Trigonal Cd7ZnSe8 from first principles

The starting structure is that of CdSe (P6_3mc), with 1/8 of the Cd replaced by Zn in one ordered arrangement.

Method
PBEsol: plane-wave DFT (VASP), gave the structure
HSE06@PBE: hybrid DFT (GPAW), at the PBEsol geometry
PET-OMat-S: machine-learned potential, relaxed for itself

Computing times, on virtual CPUs of a shared server
Method | k-points | One run
PBEsol (VASP) | 7×7×1 | not given
GLLB-SC (GPAW) | 7×7×1 | 2 min on 2 CPUs
HSE06@PBE (GPAW) | 4×4×1 | 2.7 min on 6 CPUs
PET-OMat-S | n/a | under 1 s on 1 CPU
One run is the wall time to compute the 16-atom cell from scratch, at fixed geometry with those k-points, plus any analysis of its bands, orbitals and charges, which differs between methods.

Properties
Property | Method and value
Band gap (eV) | PBEsol gives 0.53, HSE06@PBE gives 1.46
Formation energy (eV/atom) | PBEsol gives −0.560, PET-OMat-S gives −0.624
Volume per atom (Å³) | PBEsol gives 27.51, PET-OMat-S gives 29.12
Bulk modulus (GPa) | PET-OMat-S gives 45
Harmonic-mean electron mass (m_e) | PBEsol gives 0.057
Harmonic-mean hole mass (m_e) | PBEsol gives 0.17

In PBEsol the gap is direct; the valence edge is mainly Se p; the conduction edge is mainly Cd s and Se s.

Experiment
The measured band gap is 1.817 eV at 295 K (Strzałkowski et al., 2023; on samples of about this composition whose sites are disordered), while HSE06@PBE gives 1.46 eV.

Stability
At 0 K, PET-OMat-S finds no imaginary vibration in a supercell of 64 atoms.

Structure
The crystal is trigonal (P3m1). Its primitive cell in extended XYZ format, in Å:
16
Lattice="4.2618 0 0 -2.1309 3.6908 0 0 0 27.9801" pbc="T T T"
Zn 0 0 3.484
Se 0 0 5.934
Se 2.131 1.23 2.817
Se 0 0 13.032
Se 2.131 1.23 9.48
Se 0 0 20.133
Se 2.131 1.23 16.583
Se 0 0 27.233
Se 2.131 1.23 23.684
Cd 2.131 1.23 6.846
Cd 0 0 10.397
Cd 2.131 1.23 13.948
Cd 0 0 17.499
Cd 2.131 1.23 21.05
Cd 0 0 24.599
Cd 2.131 1.23 0.174